Relaxed structures: TaPtSSe3

In TaPtSSe3, every Ta atom was replaced by V or Nb. Each began in the structure of TaPtSSe3, and the atoms and the lattice relaxed within its symmetry.

TaPtSSe3 (P3m1), relaxed in rVV10 (our DFT code):
{"group": "P3m1", "cell": {"a": 3.637, "c": 11.729}, "sites": [["Pt", "1b", "1/3", "2/3", 0.5035], ["S", "1a", 0, 0, 0.8694], ["Se", "1a", 0, 0, 0.3826], ["Se", "1c", "2/3", "1/3", 0.1299], ["Se", "1c", "2/3", "1/3", 0.6243], ["Ta", "1b", "1/3", "2/3", 0.9903]]}

TaPtSSe3 (P3m1), relaxed in LDA (VASP):
{"group": "P3m1", "cell": {"a": 3.539, "c": 11.237}, "sites": [["Pt", "1b", "1/3", "2/3", 0.5034], ["S", "1a", 0, 0, 0.8648], ["Se", "1a", 0, 0, 0.3804], ["Se", "1c", "2/3", "1/3", 0.1343], ["Se", "1c", "2/3", "1/3", 0.6265], ["Ta", "1b", "1/3", "2/3", 0.9906]]}

TaPtSSe3 (P3m1), relaxed in HSE06+D3(BJ) (our DFT code):
{"group": "P3m1", "cell": {"a": 3.521, "c": 11.17}, "sites": [["Pt", "1b", "1/3", "2/3", 0.503], ["S", "1a", 0, 0, 0.8637], ["Se", "1a", 0, 0, 0.3795], ["Se", "1c", "2/3", "1/3", 0.1359], ["Se", "1c", "2/3", "1/3", 0.6266], ["Ta", "1b", "1/3", "2/3", 0.9913]]}

VPtSSe3 (P3m1), spin-polarized, unstable to distortion according to a learned potential, relaxed in r2SCAN+D3(BJ) (our DFT code):
{"group": "P3m1", "cell": {"a": 3.589, "c": 10.821}, "sites": [["Pt", "1b", "1/3", "2/3", 0.5003], ["S", "1a", 0, 0, 0.8786], ["Se", "1a", 0, 0, 0.3742], ["Se", "1c", "2/3", "1/3", 0.1288], ["Se", "1c", "2/3", "1/3", 0.6276], ["V", "1b", "1/3", "2/3", 0.9906]]}

VPtSSe3 (P3m1), spin-polarized, unstable to distortion according to a learned potential, relaxed in rVV10 (our DFT code):
{"group": "P3m1", "cell": {"a": 3.654, "c": 10.933}, "sites": [["Pt", "1b", "1/3", "2/3", 0.5011], ["S", "1a", 0, 0, 0.8783], ["Se", "1a", 0, 0, 0.3729], ["Se", "1c", "2/3", "1/3", 0.128], ["Se", "1c", "2/3", "1/3", 0.6303], ["V", "1b", "1/3", "2/3", 0.9894]]}

VPtSSe3 (P3m1), spin-polarized, unstable to distortion according to a learned potential, relaxed in LDA (VASP):
{"group": "P3m1", "cell": {"a": 3.548, "c": 10.391}, "sites": [["Pt", "1b", "1/3", "2/3", 0.5003], ["S", "1a", 0, 0, 0.8745], ["Se", "1a", 0, 0, 0.3684], ["Se", "1c", "2/3", "1/3", 0.1326], ["Se", "1c", "2/3", "1/3", 0.6334], ["V", "1b", "1/3", "2/3", 0.9908]]}

NbPtSSe3 (P3m1), relaxed in r2SCAN+D3(BJ) (our DFT code):
{"group": "P3m1", "cell": {"a": 3.576, "c": 11.641}, "sites": [["Nb", "1b", "1/3", "2/3", 0.9904], ["Pt", "1b", "1/3", "2/3", 0.5038], ["S", "1a", 0, 0, 0.8685], ["Se", "1a", 0, 0, 0.3851], ["Se", "1c", "2/3", "1/3", 0.1298], ["Se", "1c", "2/3", "1/3", 0.6224]]}

NbPtSSe3 (P3m1), relaxed in rVV10 (our DFT code):
{"group": "P3m1", "cell": {"a": 3.643, "c": 11.621}, "sites": [["Nb", "1b", "1/3", "2/3", 0.9901], ["Pt", "1b", "1/3", "2/3", 0.5036], ["S", "1a", 0, 0, 0.8671], ["Se", "1a", 0, 0, 0.3818], ["Se", "1c", "2/3", "1/3", 0.1321], ["Se", "1c", "2/3", "1/3", 0.6253]]}

NbPtSSe3 (P3m1), relaxed in LDA (VASP):
{"group": "P3m1", "cell": {"a": 3.55, "c": 10.976}, "sites": [["Nb", "1b", "1/3", "2/3", 0.9909], ["Pt", "1b", "1/3", "2/3", 0.503], ["S", "1a", 0, 0, 0.8604], ["Se", "1a", 0, 0, 0.3778], ["Se", "1c", "2/3", "1/3", 0.1394], ["Se", "1c", "2/3", "1/3", 0.6284]]}

NbPtSSe3 (P3m1), relaxed in HSE06+D3(BJ) (our DFT code):
{"group": "P3m1", "cell": {"a": 3.521, "c": 11.053}, "sites": [["Nb", "1b", "1/3", "2/3", 0.9912], ["Pt", "1b", "1/3", "2/3", 0.503], ["S", "1a", 0, 0, 0.8619], ["Se", "1a", 0, 0, 0.3782], ["Se", "1c", "2/3", "1/3", 0.1378], ["Se", "1c", "2/3", "1/3", 0.6278]]}

VPtSSe3 (P3m1), held on the lattice of TaPtSSe3, spin-polarized, relaxed in r2SCAN+D3(BJ) (our DFT code):
{"group": "P3m1", "cell": {"a": 3.57, "c": 11.762}, "sites": [["Pt", "1b", "1/3", "2/3", 0.5034], ["S", "1a", 0, 0, 0.8833], ["Se", "1a", 0, 0, 0.3852], ["Se", "1c", "2/3", "1/3", 0.1184], ["Se", "1c", "2/3", "1/3", 0.6221], ["V", "1b", "1/3", "2/3", 0.9877]]}

VPtSSe3 (P3m1), held on the lattice of TaPtSSe3, spin-polarized, relaxed in rVV10 (our DFT code):
{"group": "P3m1", "cell": {"a": 3.637, "c": 11.729}, "sites": [["Pt", "1b", "1/3", "2/3", 0.5025], ["S", "1a", 0, 0, 0.8834], ["Se", "1a", 0, 0, 0.381], ["Se", "1c", "2/3", "1/3", 0.1203], ["Se", "1c", "2/3", "1/3", 0.6246], ["V", "1b", "1/3", "2/3", 0.9882]]}

VPtSSe3 (P3m1), held on the lattice of TaPtSSe3, spin-polarized, relaxed in LDA (VASP):
{"group": "P3m1", "cell": {"a": 3.539, "c": 11.234}, "sites": [["Pt", "1b", "1/3", "2/3", 0.4979], ["S", "1a", 0, 0, 0.885], ["Se", "1a", 0, 0, 0.3745], ["Se", "1c", "2/3", "1/3", 0.1268], ["Se", "1c", "2/3", "1/3", 0.6226], ["V", "1b", "1/3", "2/3", 0.9931]]}

VPtSSe3 (P3m1), held on the lattice of TaPtSSe3, spin-polarized, relaxed in HSE06+D3(BJ) (our DFT code):
{"group": "P3m1", "cell": {"a": 3.522, "c": 11.172}, "sites": [["Pt", "1b", "1/3", "2/3", 0.505], ["S", "1a", 0, 0, 0.8754], ["Se", "1a", 0, 0, 0.3805], ["Se", "1c", "2/3", "1/3", 0.1216], ["Se", "1c", "2/3", "1/3", 0.6292], ["V", "1b", "1/3", "2/3", 0.9883]]}
